Relaxed structures: HfTiNbN3

Films of HfTiNbN3 with (010) faces were cut to different thicknesses. Each has the bulk's composition, and bare surfaces. Indices refer to the conventional cell of the ordered crystal (Imm2). The in-plane lattice was held at the bulk's, and all atoms relaxed.

The (010) surface of HfTiNbN3 (Imm2), 4.4 Å film, relaxed in PBEsol:
12
Lattice="9.3255 0 0 0 3.0872 0 0 0 15.1815" pbc="T T F"
N 6.23 0 6.299
N 3.05 0 6.369
Hf 4.663 1.544 6.456
N 0.039 0 6.625
Ti 1.603 1.544 6.725
Nb 7.729 1.544 6.657
Nb 3.066 0 8.525
Ti 6.265 0 8.457
N 4.702 1.544 8.557
Hf 0 0 8.726
N 7.713 1.544 8.812
N 1.567 1.544 8.882

The (010) surface of HfTiNbN3 (Imm2), 6.5 Å film, relaxed in PBEsol:
18
Lattice="9.3255 0 0 0 3.0872 0 0 0 17.3629" pbc="T T F"
N 0.04 0 6.424
N 3.064 0 6.39
N 6.215 0 6.422
Hf 4.641 1.544 6.601
Ti 1.579 1.544 6.679
Nb 7.778 1.544 6.681
Hf 0.003 0 8.681
Nb 3.053 0 8.681
Ti 6.275 0 8.681
N 1.52 1.544 8.681
N 4.723 1.544 8.681
N 7.732 1.544 8.681
Ti 1.579 1.544 10.684
Nb 7.778 1.544 10.682
Hf 4.641 1.544 10.762
N 0.04 0 10.939
N 6.215 0 10.941
N 3.064 0 10.973

The (010) surface of HfTiNbN3 (Imm2), 8.7 Å film, relaxed in PBEsol:
24
Lattice="9.3255 0 0 0 3.0872 0 0 0 19.5444" pbc="T T F"
N 3.056 0 6.39
N 6.227 0 6.385
N 0.052 0 6.486
Hf 4.65 1.544 6.525
Ti 1.562 1.544 6.676
Nb 7.784 1.544 6.656
Nb 3.047 0 8.638
Ti 6.292 0 8.601
N 4.722 1.544 8.599
Hf 9.318 0 8.735
N 7.73 1.544 8.724
N 1.513 1.544 8.752
N 3.067 0 10.82
N 6.176 0 10.792
Hf 4.655 1.544 10.81
N 0.059 0 10.945
Ti 1.629 1.544 10.944
Nb 7.71 1.544 10.906
Nb 3.121 0 12.889
Ti 6.225 0 12.868
Hf 9.313 0 13.019
N 4.715 1.544 13.059
N 1.564 1.544 13.159
N 7.719 1.544 13.154
